Orthorhombic GdRuPd from first principles

This crystal was modelled from YRuIr (Imma) by replacing Ir by Pd, then replacing Y by Gd.

VASP relaxed the cell in PBEsol, with PBE PAW potentials (Ru_pv, Pd, Gd), a 500 eV cutoff, Gaussian smearing of 0.1 eV. That geometry also served for r2SCAN (VASP). A copy was also relaxed with the machine-learned potential PET-OMat-S.

Computing times, on virtual CPUs of a shared Intel Xeon server
Method | k-points | One run
PBEsol (VASP) | 10×10×10 | 7.2 min on 16 CPUs
r2SCAN (VASP) | 10×10×10 | 9.8 min on 16 CPUs
PET-OMat-S | n/a | under 1 s on 1 CPU
One run is the wall time to compute the 6-atom cell from scratch, at fixed geometry with those k-points, plus any analysis of its bands, orbitals and charges, which differs between methods.

PBEsol: Without U the 4f levels lie too near the Fermi level. r2SCAN: Without U the 4f levels lie too near the Fermi level. The density of states is a broadened average over interpolated bands, and can be 20% or more from the value at the Fermi level itself. Bulk GdRuPd (GdRuPd) was computed with parallel spins. At its relaxed geometry under PBEsol, one antiparallel start ends within 15 meV per magnetic atom, so the true order is left open.

{"space_group": "Imma (No. 74)", "abc_angstrom": [5.047, 5.351, 7.902], "angles": [90, 90, 90], "sites": [["Gd", "4e", 0, 0.25, 0.6206], ["Ru", "4c", 0.25, 0.25, 0.25], ["Pd", "4a", 0, 0, 0]]}

Property | Method and value
Formation energy (eV/atom) | PBEsol gives −0.486, PET-OMat-S gives −0.495
Spin moment per atom (μB) | PBEsol gives 2.34, r2SCAN gives 2.34
Volume per atom (Å³) | PBEsol gives 17.78, PET-OMat-S gives 18.55
Bulk modulus (GPa) | PET-OMat-S gives 144
Density of states within 0.4 eV of E_F (states/eV per atom) | PBEsol gives 0.77, r2SCAN gives 0.64

It has no band gap in PBEsol, and the states at the Fermi level are mainly Ru d and Pd d.

At 0 K, PET-OMat-S finds no imaginary vibration in a supercell of 48 atoms.